Relaxed structures: Ga6N2P3As

One point defect at a time was put into Ga6N2P3As: Ga vacancy (next to 3 N and 1 P); As vacancy. The perfect cell has 48 atoms. Its lattice was held, and the atoms relaxed.

Ga6N2P3As (P3m1), relaxed in vdW-DF3-opt2 (Quantum ESPRESSO):
{"group": "P3m1", "cell": {"a": 3.688, "c": 18.094}, "sites": [["As", "1c", "2/3", "1/3", 0.0499], ["Ga", "1a", 0, 0, 0.3633], ["Ga", "1a", 0, 0, 0.816], ["Ga", "1b", "1/3", "2/3", 0.4997], ["Ga", "1b", "1/3", "2/3", 0.994], ["Ga", "1c", "2/3", "1/3", 0.1847], ["Ga", "1c", "2/3", "1/3", 0.6373], ["N", "1b", "1/3", "2/3", 0.392], ["N", "1c", "2/3", "1/3", 0.5289], ["P", "1a", 0, 0, 0.2323], ["P", "1a", 0, 0, 0.6868], ["P", "1b", "1/3", "2/3", 0.865]]}

Ga6N2P3As (P3m1), relaxed in r2SCAN+D4 (our DFT code):
{"group": "P3m1", "cell": {"a": 3.659, "c": 17.934}, "sites": [["As", "1c", "2/3", "1/3", 0.9499], ["Ga", "1a", 0, 0, 0.0058], ["Ga", "1a", 0, 0, 0.5004], ["Ga", "1b", "1/3", "2/3", 0.1839], ["Ga", "1b", "1/3", "2/3", 0.6366], ["Ga", "1c", "2/3", "1/3", 0.3629], ["Ga", "1c", "2/3", "1/3", 0.8152], ["N", "1a", 0, 0, 0.6079], ["N", "1c", "2/3", "1/3", 0.4715], ["P", "1a", 0, 0, 0.135], ["P", "1b", "1/3", "2/3", 0.3134], ["P", "1b", "1/3", "2/3", 0.7674]]}

A neutral Ga vacancy (next to 3 N and 1 P) in Ga6N2P3As (P3m1), 48-atom cell, spin-polarized, relaxed in r2SCAN (our DFT code):
{"group": "P3m1", "cell": {"a": 7.348, "c": 18.001}, "sites": [["As", "1c", "2/3", "1/3", 0.9508], ["As", "3d", 0.165, 0.3299, 0.9475], ["Ga", "1a", 0, 0, 0.186], ["Ga", "1b", "1/3", "2/3", 0.0029], ["Ga", "1b", "1/3", "2/3", 0.5056], ["Ga", "1c", "2/3", "1/3", 0.3595], ["Ga", "1c", "2/3", "1/3", 0.8145], ["Ga", "3d", 0.0032, 0.5016, 0.1842], ["Ga", "3d", 0.1568, 0.3137, 0.8105], ["Ga", "3d", 0.1666, 0.3332, 0.3657], ["Ga", "3d", 0.3314, 0.1657, 0.0074], ["Ga", "3d", 0.3371, 0.1686, 0.5019], ["Ga", "3d", 0.5056, 0.0112, 0.6402], ["N", "1b", "1/3", "2/3", 0.6115], ["N", "1c", "2/3", "1/3", 0.4657], ["N", "3d", 0.1654, 0.3309, 0.4738], ["N", "3d", 0.3971, 0.1985, 0.6059], ["P", "1a", 0, 0, 0.3153], ["P", "1a", 0, 0, 0.7488], ["P", "1b", "1/3", "2/3", 0.1322], ["P", "3d", 0.0028, 0.5014, 0.7702], ["P", "3d", 0.0036, 0.5018, 0.3133], ["P", "3d", 0.333, 0.1665, 0.1363]]}

A neutral Ga vacancy (next to 3 N and 1 P) in Ga6N2P3As (P3m1), 48-atom cell, spin-polarized, relaxed in PBEsol (our DFT code) (doubtful):
{"group": "P3m1", "cell": {"a": 7.325, "c": 18.02}, "sites": [["As", "1c", "2/3", "1/3", 0.9503], ["As", "3d", 0.1642, 0.3284, 0.9456], ["Ga", "1a", 0, 0, 0.1867], ["Ga", "1b", "1/3", "2/3", 0.0018], ["Ga", "1b", "1/3", "2/3", 0.5067], ["Ga", "1c", "2/3", "1/3", 0.362], ["Ga", "1c", "2/3", "1/3", 0.8141], ["Ga", "3d", 0.004, 0.502, 0.1846], ["Ga", "3d", 0.1551, 0.3101, 0.8084], ["Ga", "3d", 0.1667, 0.3334, 0.3674], ["Ga", "3d", 0.3308, 0.1654, 0.0079], ["Ga", "3d", 0.3344, 0.1672, 0.5044], ["Ga", "3d", 0.5081, 0.0162, 0.6385], ["N", "1b", "1/3", "2/3", 0.6124], ["N", "1c", "2/3", "1/3", 0.4675], ["N", "3d", 0.1655, 0.3311, 0.4745], ["N", "3d", 0.3874, 0.1937, 0.6076], ["P", "1a", 0, 0, 0.3154], ["P", "1a", 0, 0, 0.7421], ["P", "1b", "1/3", "2/3", 0.1311], ["P", "3d", 0.0028, 0.5014, 0.7694], ["P", "3d", 0.0036, 0.5018, 0.3132], ["P", "3d", 0.3328, 0.1664, 0.1364]]}

A neutral Ga vacancy (next to 3 N and 1 P) in Ga6N2P3As (P3m1), 48-atom cell, spin-polarized, relaxed in r2SCAN+D4 (our DFT code):
{"group": "P3m1", "cell": {"a": 7.319, "c": 17.934}, "sites": [["As", "1c", "2/3", "1/3", 0.9508], ["As", "3d", 0.1646, 0.3293, 0.947], ["Ga", "1a", 0, 0, 0.1862], ["Ga", "1b", "1/3", "2/3", 0.0023], ["Ga", "1b", "1/3", "2/3", 0.5056], ["Ga", "1c", "2/3", "1/3", 0.3596], ["Ga", "1c", "2/3", "1/3", 0.8145], ["Ga", "3d", 0.0036, 0.5018, 0.1843], ["Ga", "3d", 0.1562, 0.3124, 0.8101], ["Ga", "3d", 0.1666, 0.3333, 0.3659], ["Ga", "3d", 0.3313, 0.1656, 0.0076], ["Ga", "3d", 0.3366, 0.1683, 0.5021], ["Ga", "3d", 0.5052, 0.0104, 0.6402], ["N", "1b", "1/3", "2/3", 0.6118], ["N", "1c", "2/3", "1/3", 0.4661], ["N", "3d", 0.1655, 0.3309, 0.4742], ["N", "3d", 0.3959, 0.1979, 0.6063], ["P", "1a", 0, 0, 0.3154], ["P", "1a", 0, 0, 0.7468], ["P", "1b", "1/3", "2/3", 0.1317], ["P", "3d", 0.003, 0.5015, 0.7703], ["P", "3d", 0.0037, 0.5018, 0.3133], ["P", "3d", 0.3329, 0.1665, 0.1364]]}

A neutral As vacancy in Ga6N2P3As (P3m1), 48-atom cell, relaxed in r2SCAN (our DFT code):
{"group": "P3m1", "cell": {"a": 7.348, "c": 18.001}, "sites": [["As", "3d", 0.0071, 0.5036, 0.9538], ["Ga", "1a", 0, 0, 0.3631], ["Ga", "1a", 0, 0, 0.7973], ["Ga", "1b", "1/3", "2/3", 0.1794], ["Ga", "1b", "1/3", "2/3", 0.6371], ["Ga", "1c", "2/3", "1/3", 0.0043], ["Ga", "1c", "2/3", "1/3", 0.4999], ["Ga", "3d", 0.0016, 0.5008, 0.3627], ["Ga", "3d", 0.005, 0.5025, 0.8199], ["Ga", "3d", 0.144, 0.288, 0.0037], ["Ga", "3d", 0.1666, 0.3333, 0.5005], ["Ga", "3d", 0.3335, 0.1668, 0.1845], ["Ga", "3d", 0.3338, 0.1669, 0.6361], ["N", "1a", 0, 0, 0.4718], ["N", "1c", "2/3", "1/3", 0.6083], ["N", "3d", 0.0006, 0.5003, 0.4715], ["N", "3d", 0.1662, 0.3324, 0.6086], ["P", "1b", "1/3", "2/3", 0.3114], ["P", "1b", "1/3", "2/3", 0.7681], ["P", "1c", "2/3", "1/3", 0.1348], ["P", "3d", 0.1647, 0.3293, 0.1338], ["P", "3d", 0.3335, 0.1668, 0.314], ["P", "3d", 0.3425, 0.1713, 0.7691]]}

A neutral As vacancy in Ga6N2P3As (P3m1), 48-atom cell, relaxed in PBEsol (our DFT code):
{"group": "P3m1", "cell": {"a": 7.325, "c": 18.02}, "sites": [["As", "3d", 0.0092, 0.5046, 0.9541], ["Ga", "1a", 0, 0, 0.3633], ["Ga", "1a", 0, 0, 0.7975], ["Ga", "1b", "1/3", "2/3", 0.1789], ["Ga", "1b", "1/3", "2/3", 0.6369], ["Ga", "1c", "2/3", "1/3", 0.0041], ["Ga", "1c", "2/3", "1/3", 0.4997], ["Ga", "3d", 0.0019, 0.501, 0.3629], ["Ga", "3d", 0.0056, 0.5028, 0.8203], ["Ga", "3d", 0.1414, 0.2829, 0.0037], ["Ga", "3d", 0.1666, 0.3332, 0.5004], ["Ga", "3d", 0.3335, 0.1668, 0.6361], ["Ga", "3d", 0.3338, 0.1669, 0.1847], ["N", "1a", 0, 0, 0.472], ["N", "1c", "2/3", "1/3", 0.6085], ["N", "3d", 0.0007, 0.5004, 0.4716], ["N", "3d", 0.1662, 0.3324, 0.6087], ["P", "1b", "1/3", "2/3", 0.3107], ["P", "1b", "1/3", "2/3", 0.7676], ["P", "1c", "2/3", "1/3", 0.1344], ["P", "3d", 0.1643, 0.3287, 0.1335], ["P", "3d", 0.3336, 0.1668, 0.3139], ["P", "3d", 0.3437, 0.1718, 0.769]]}

A neutral As vacancy in Ga6N2P3As (P3m1), 48-atom cell, relaxed in vdW-DF3-opt2 (Quantum ESPRESSO):
{"group": "P3m1", "cell": {"a": 7.375, "c": 18.094}, "sites": [["As", "3d", 0.3412, 0.1706, 0.9538], ["Ga", "1a", 0, 0, 0.0038], ["Ga", "1a", 0, 0, 0.5], ["Ga", "1b", "1/3", "2/3", 0.3627], ["Ga", "1b", "1/3", "2/3", 0.8011], ["Ga", "1c", "2/3", "1/3", 0.1787], ["Ga", "1c", "2/3", "1/3", 0.6374], ["Ga", "3d", 0.0002, 0.5001, 0.5004], ["Ga", "3d", 0.0476, 0.5238, 0.0031], ["Ga", "3d", 0.1664, 0.3329, 0.1844], ["Ga", "3d", 0.1669, 0.3338, 0.6366], ["Ga", "3d", 0.335, 0.1675, 0.3623], ["Ga", "3d", 0.3382, 0.1691, 0.8202], ["N", "1a", 0, 0, 0.6089], ["N", "1b", "1/3", "2/3", 0.4715], ["N", "3d", 0.0009, 0.5005, 0.6088], ["N", "3d", 0.334, 0.167, 0.4713], ["P", "1a", 0, 0, 0.1344], ["P", "1c", "2/3", "1/3", 0.3107], ["P", "1c", "2/3", "1/3", 0.7682], ["P", "3d", 0.0045, 0.5023, 0.1334], ["P", "3d", 0.1624, 0.3247, 0.7697], ["P", "3d", 0.1666, 0.3331, 0.3137]]}

A neutral As vacancy in Ga6N2P3As (P3m1), 48-atom cell, relaxed in r2SCAN+D4 (our DFT code):
{"group": "P3m1", "cell": {"a": 7.319, "c": 17.934}, "sites": [["As", "3d", 0.0075, 0.5037, 0.9538], ["Ga", "1a", 0, 0, 0.3632], ["Ga", "1a", 0, 0, 0.7988], ["Ga", "1b", "1/3", "2/3", 0.1788], ["Ga", "1b", "1/3", "2/3", 0.6371], ["Ga", "1c", "2/3", "1/3", 0.0043], ["Ga", "1c", "2/3", "1/3", 0.4999], ["Ga", "3d", 0.0018, 0.5009, 0.3627], ["Ga", "3d", 0.0049, 0.5025, 0.82], ["Ga", "3d", 0.1427, 0.2854, 0.0032], ["Ga", "3d", 0.1667, 0.3333, 0.5005], ["Ga", "3d", 0.3334, 0.1667, 0.1844], ["Ga", "3d", 0.3334, 0.1667, 0.6363], ["N", "1a", 0, 0, 0.4721], ["N", "1c", "2/3", "1/3", 0.6086], ["N", "3d", 0.0008, 0.5004, 0.4717], ["N", "3d", 0.1662, 0.3323, 0.6088], ["P", "1b", "1/3", "2/3", 0.3109], ["P", "1b", "1/3", "2/3", 0.768], ["P", "1c", "2/3", "1/3", 0.1347], ["P", "3d", 0.1645, 0.3289, 0.1333], ["P", "3d", 0.3335, 0.1667, 0.314], ["P", "3d", 0.3422, 0.1711, 0.7692]]}
